Relaxed structures: MoSeTe

Sheets with different numbers of (001) layers were taken from layered MoSeTe, stacked as in the bulk. Indices refer to the conventional cell of the ordered crystal (Pmn21). Each sheet stands free in vacuum, and its atoms and in-plane lattice relaxed.

MoSeTe (Pmn21), relaxed in PBE+D3(BJ) (GPAW):
{"group": "Pmn2_1", "cell": {"a": 3.367, "b": 6.14, "c": 12.717}, "sites": [["Mo", "2a", 0, 0.0231, 0.0081], ["Mo", "2a", 0, 0.6048, 0.4935], ["Se", "2a", 0, 0.2152, 0.4022], ["Se", "2a", 0, 0.2906, 0.8561], ["Te", "2a", 0, 0.6389, 0.1214], ["Te", "2a", 0, 0.8633, 0.6641]]}

A sheet of MoSeTe (Pmn21), 1 layer, relaxed in PBE+D3(BJ) (GPAW):
6
Lattice="3.321 0 0 0 6.1243 0 0 0 16.9153" pbc="T T F"
Se 0 4.335 6.486
Se 1.661 1.317 7.029
Mo 1.661 3.697 8.257
Mo 0 5.984 8.427
Te 0 2.189 9.929
Te 1.661 5.307 10.422

A sheet of MoSeTe (Pmn21), 2 layers, relaxed in PBE+D3(BJ) (GPAW):
12
Lattice="3.3415 0 0 0 6.1224 0 0 0 23.2702" pbc="T T F"
Se 0 4.327 6.431
Se 1.671 1.292 6.988
Mo 1.671 3.692 8.194
Mo 0 5.961 8.39
Te 0 2.189 9.837
Te 1.671 5.274 10.382
Se 1.671 1.802 12.902
Se 0 4.817 13.468
Mo 0 2.448 14.66
Mo 1.671 0.153 14.828
Te 1.671 3.942 16.335
Te 0 0.836 16.815
